Relaxed structures: W2Ir4CuNi

Biaxial strain was applied to W2Ir4CuNi in the (001) plane. Positive strain is tensile. The atoms and the rest of the lattice relaxed, so that the only stress is the imposed one.

W2Ir4CuNi (P4/nmm), -1.5% biaxial strain in the (001) plane, relaxed in r2SCAN (VASP):
{"group": "P4/nmm", "origin": 2, "cell": {"a": 3.833, "c": 14.95}, "sites": [["Cu", "2c", 0.25, 0.25, 0.1256], ["Ir", "2a", 0.25, 0.75, 0], ["Ir", "2b", 0.25, 0.75, 0.5], ["Ir", "4f", 0.25, 0.75, 0.251], ["Ni", "2c", 0.25, 0.25, 0.6246], ["W", "2c", 0.25, 0.25, 0.3754], ["W", "2c", 0.25, 0.25, 0.8745]]}

W2Ir4CuNi (P4/nmm), -1.5% biaxial strain in the (001) plane, relaxed in PBEsol (VASP):
{"group": "P4/nmm", "origin": 2, "cell": {"a": 3.799, "c": 15.0}, "sites": [["Cu", "2c", 0.25, 0.25, 0.1257], ["Ir", "2a", 0.25, 0.75, 0], ["Ir", "2b", 0.25, 0.75, 0.5], ["Ir", "4f", 0.25, 0.75, 0.2511], ["Ni", "2c", 0.25, 0.25, 0.6245], ["W", "2c", 0.25, 0.25, 0.3755], ["W", "2c", 0.25, 0.25, 0.8745]]}

W2Ir4CuNi (P4/nmm), +1.5% biaxial strain in the (001) plane, relaxed in r2SCAN (VASP):
{"group": "P4/nmm", "origin": 2, "cell": {"a": 3.95, "c": 14.448}, "sites": [["Cu", "2c", 0.25, 0.25, 0.1256], ["Ir", "2a", 0.25, 0.75, 0], ["Ir", "2b", 0.25, 0.75, 0.5], ["Ir", "4f", 0.25, 0.75, 0.2507], ["Ni", "2c", 0.25, 0.25, 0.6248], ["W", "2c", 0.25, 0.25, 0.3755], ["W", "2c", 0.25, 0.25, 0.8744]]}

W2Ir4CuNi (P4/nmm), +1.5% biaxial strain in the (001) plane, relaxed in PBEsol (VASP):
{"group": "P4/nmm", "origin": 2, "cell": {"a": 3.915, "c": 14.498}, "sites": [["Cu", "2c", 0.25, 0.25, 0.1256], ["Ir", "2a", 0.25, 0.75, 0], ["Ir", "2b", 0.25, 0.75, 0.5], ["Ir", "4f", 0.25, 0.75, 0.2508], ["Ni", "2c", 0.25, 0.25, 0.6247], ["W", "2c", 0.25, 0.25, 0.3754], ["W", "2c", 0.25, 0.25, 0.8745]]}

W2Ir4CuNi (P4/nmm), +3% biaxial strain in the (001) plane, relaxed in r2SCAN (VASP):
{"group": "P4/nmm", "origin": 2, "cell": {"a": 4.008, "c": 14.204}, "sites": [["Cu", "2c", 0.25, 0.25, 0.1254], ["Ir", "2a", 0.25, 0.75, 0], ["Ir", "2b", 0.25, 0.75, 0.5], ["Ir", "4f", 0.25, 0.75, 0.2505], ["Ni", "2c", 0.25, 0.25, 0.6248], ["W", "2c", 0.25, 0.25, 0.3757], ["W", "2c", 0.25, 0.25, 0.8742]]}

W2Ir4CuNi (P4/nmm), +3% biaxial strain in the (001) plane, relaxed in PBEsol (VASP):
{"group": "P4/nmm", "origin": 2, "cell": {"a": 3.973, "c": 14.252}, "sites": [["Cu", "2c", 0.25, 0.25, 0.1255], ["Ir", "2a", 0.25, 0.75, 0], ["Ir", "2b", 0.25, 0.75, 0.5], ["Ir", "4f", 0.25, 0.75, 0.2506], ["Ni", "2c", 0.25, 0.25, 0.6247], ["W", "2c", 0.25, 0.25, 0.3756], ["W", "2c", 0.25, 0.25, 0.8743]]}

W2Ir4CuNi (P4/nmm), +3% biaxial strain in the (001) plane, other dimensions held, relaxed in r2SCAN (VASP):
{"group": "P4/nmm", "origin": 2, "cell": {"a": 4.008, "c": 14.694}, "sites": [["Cu", "2c", 0.25, 0.25, 0.1256], ["Ir", "2a", 0.25, 0.75, 0], ["Ir", "2b", 0.25, 0.75, 0.5], ["Ir", "4f", 0.25, 0.75, 0.2508], ["Ni", "2c", 0.25, 0.25, 0.6247], ["W", "2c", 0.25, 0.25, 0.3756], ["W", "2c", 0.25, 0.25, 0.8744]]}

W2Ir4CuNi (P4/nmm), +3% biaxial strain in the (001) plane, other dimensions held, relaxed in PBEsol (VASP):
{"group": "P4/nmm", "origin": 2, "cell": {"a": 3.973, "c": 14.748}, "sites": [["Cu", "2c", 0.25, 0.25, 0.1257], ["Ir", "2a", 0.25, 0.75, 0], ["Ir", "2b", 0.25, 0.75, 0.5], ["Ir", "4f", 0.25, 0.75, 0.2509], ["Ni", "2c", 0.25, 0.25, 0.6247], ["W", "2c", 0.25, 0.25, 0.3754], ["W", "2c", 0.25, 0.25, 0.8745]]}
